Crystal record: CaCd2V2O7 (Cmc21)

The starting structure is that of Ca3Fe2O7 (Cmc21), with Fe replaced by V, and the Ca on one of its sites replaced by Cd.

Method
VASP relaxed the atoms and the lattice in PBE+U, with PBE PAW potentials (O, Ca_pv, V_pv, Cd), a 520 eV cutoff, Gaussian smearing of 0.05 eV, U = 3.25 eV on V d and 4×4×4 k-points along the computed cell's own vectors. r2SCAN was run once at that geometry, with no U, from the same starting spins. The spins are collinear and spin–orbit coupling is left out, so no moment has an orbital part. An atom's moment is the part within a sphere round it, so the atoms' moments needn't add up to the cell's. In a test, such moments on V to Ni lay typically 0.2 to 0.4 μB from measured ordered moments. In a test, a search of spin orders like the one below ended with antiparallel spins for three in four known antiferromagnets, and with parallel ones for seven in eight ferromagnets.

Computing times, on virtual CPUs of a shared Intel Xeon server
Method | k-points | Work | Runs | Total CPU time
PBE+U (VASP) | 4×4×4 | 1 cell of 24 atoms, relaxed | 11 | 26 h
r2SCAN (VASP) | 4×4×4 | 1 cell of 24 atoms, fixed geometry | 1 | 4.2 h
A total includes any relaxation, mostly from another method's geometry, and further runs for band edges, spin states, other properties or references, whose cells and meshes can differ.

The PBE+U formation energy is against the pure elements, each relaxed by the same method but with no U on V. It includes the fitted corrections of Wang et al. (2021) that the Materials Project uses: −0.687 eV for each O and −1.700 eV for each V. In a test on known compounds, such values lay typically 0.05 eV per atom from measured enthalpies, and over 0.18 in one case of ten. It doesn't show whether the crystal is stable against other compounds.

Structure
The crystal is orthorhombic (Cmc21). Its 24-atom cell in POSCAR format:
CaCd2V2O7
1.0
9.5488 -2.7211 0
9.5488 2.7211 0
0 0 5.4999
O Ca V Cd
14 2 4 4
Direct
0.6357 0.9705 0.2869
0.3643 0.0295 0.7869
0.9705 0.6357 0.7869
0.0295 0.3643 0.2869
0.4389 0.3313 0.9489
0.5611 0.6687 0.4489
0.3313 0.4389 0.4489
0.6687 0.5611 0.9489
0.9612 0.8796 0.0346
0.0388 0.1204 0.5346
0.6675 0.3325 0.2264
0.3325 0.6675 0.7264
0.1204 0.0388 0.0346
0.8796 0.9612 0.5346
0.2399 0.7601 0.2948
0.7601 0.2399 0.7948
0.8524 0.3461 0.2498
0.1476 0.6539 0.7498
0.3461 0.8524 0.7498
0.6539 0.1476 0.2498
0.0544 0.5638 0.2091
0.9456 0.4362 0.7091
0.4362 0.9456 0.2091
0.5638 0.0544 0.7091

Spin moments in μB, in the same order of atoms:
PBE+U: 0.02 −0.02 0.02 −0.02 0.02 −0.02 0.02 −0.02 0.00 0.00 0.00 0.00 0.00 0.00 0.00 0.00 1.01 −1.01 1.01 −1.01 0.00 0.00 0.00 0.00
r2SCAN: 0.01 −0.01 0.01 −0.01 0.02 −0.02 0.02 −0.02 0.02 −0.02 0.00 0.00 −0.02 0.02 0.00 0.00 0.98 −0.98 0.98 −0.98 0.00 0.00 0.00 0.00

Results
Net spin moment of the 24-atom cell: PBE+U gives 0.00 μB, r2SCAN gives 0.00 μB
Formation energy: PBE+U gives −2.283 eV/atom
Volume: PBE+U gives 11.91 Å³ per atom

In PBE+U the state given has antiparallel spins that cancel, and a gap at the computed k-points. Its spins started with sizes of 3 μB on V. The crystal was first relaxed from a start with parallel spins, and two other patterns of signs were then tried at that geometry. The lower lay 240 meV per atom of V below the first state, so it was relaxed in its turn and is the one given. The first had parallel spins, with a net moment of 4.00 μB for this cell. An order that wasn't tried may lie lower. The relaxation kept the symmetry of the atoms and their starting spins. Any distortions of under 0.02 Å were then averaged out.